Relaxed structures: ZrTiO4

Films of ZrTiO4 were cut with (001) or (010) faces. Each has the bulk's composition, and bare surfaces. Indices refer to the conventional cell of the ordered crystal (P2/c). On the tetragonal axes of the simpler crystal in which Ti and Zr aren't told apart, (001) is of the type {001} and (010) is of the type {110}. The in-plane lattice was held at the bulk's, and all atoms relaxed.

The (010) surface of ZrTiO4 (P2/c), 11.0 Å film, relaxed in PBEsol (Quantum ESPRESSO):
24
Lattice="5.7552 -0.0001 0 -2.5593 4.8409 0 0 0 22.5284" pbc="T T F"
O 3.124 1.06 6.402
O 2.95 3.781 6.402
Zr 1.439 0 6.723
Ti 3.037 2.42 7.634
O 1.118 1.471 7.888
O -0.8 3.37 7.888
O 4.128 1.496 9.095
O 1.945 3.345 9.095
Ti 0.159 2.42 9.309
Zr 4.316 0 10.437
O 0.403 1.035 10.565
O -0.085 3.806 10.565
O 3.281 1.035 11.963
O 2.792 3.806 11.963
Zr 1.439 0 12.092
Ti 3.037 2.42 13.22
O 1.251 1.496 13.433
O -0.932 3.345 13.433
O 3.996 1.471 14.64
O 2.078 3.37 14.64
Ti 0.159 2.42 14.894
Zr 4.316 0 15.806
O 0.246 1.06 16.126
O 0.072 3.781 16.126
